Relaxed structures: DyNiAl2

In DyNiAl2, every Ni atom was replaced by Co, Pd or Ir. Each began in the structure of DyNiAl2, and the atoms and the lattice relaxed within its symmetry.

DyNiAl2 (Cmcm), spin-polarized, relaxed in PBEsol:
{"group": "Cmcm", "cell": {"a": 4.03, "b": 9.993, "c": 6.879}, "sites": [["Al", "8f", 0, 0.3427, 0.5548], ["Dy", "4c", 0, 0.0591, 0.75], ["Ni", "4c", 0, 0.2175, 0.25]]}

DyIrAl2 (Cmcm), held on the lattice of DyNiAl2, spin-polarized, relaxed in PBEsol:
{"group": "Cmcm", "cell": {"a": 4.03, "b": 9.993, "c": 6.879}, "sites": [["Al", "8f", 0, 0.353, 0.5538], ["Dy", "4c", 0, 0.0688, 0.75], ["Ir", "4c", 0, 0.2125, 0.25]]}
